TaW3Se8 (Pmm2)

The starting structure is that of WSe2 (P6_3/mmc), with 1/4 of the W replaced by Ta in one ordered arrangement.

How was it computed?
Structure relaxed by PBE+D3(BJ) in the program GPAW.

Computing times, on virtual CPUs of a shared server
Method | k-points | One run
PBE+D3(BJ) (GPAW) | 9×3×5 | 1.7 min on 4 CPUs
r2SCAN (VASP) | 9×3×5 | not given
One run is the wall time to compute the 12-atom cell from scratch, at fixed geometry with those k-points, plus any analysis of its bands, orbitals and charges, which differs between methods.

The density of states is a broadened average over interpolated bands, and can be 20% or more from the value at the Fermi level itself. The k-mesh alone can make changes of about 3% in the density of states, so its trend here is hardly resolved.

Where are the atoms?
data_TaW3Se8
_symmetry_space_group_name_H-M 'Pmm2'
_symmetry_Int_Tables_number 25
_cell_length_a 3.314
_cell_length_b 12.659
_cell_length_c 5.746
_cell_angle_alpha 90
_cell_angle_beta 90
_cell_angle_gamma 90
loop_
_atom_site_label
_atom_site_fract_x
_atom_site_fract_y
_atom_site_fract_z
Se1 0.5 0.3681 0.3334
Se2 0 0.1356 0.1639
Se3 0 0.3681 0.8334
Se4 0.5 0.1318 0.6696
Ta1 0.5 0 0.3278
W1 0 0.5 0.1666
W2 0.5 0.5 0.6667
W3 0 0 0.8383

What does the calculation predict?
Formation energy (eV/atom): PBE+D3(BJ) gives −0.618
Density of states within 0.4 eV of E_F (states/eV per atom): PBE+D3(BJ) gives 0.26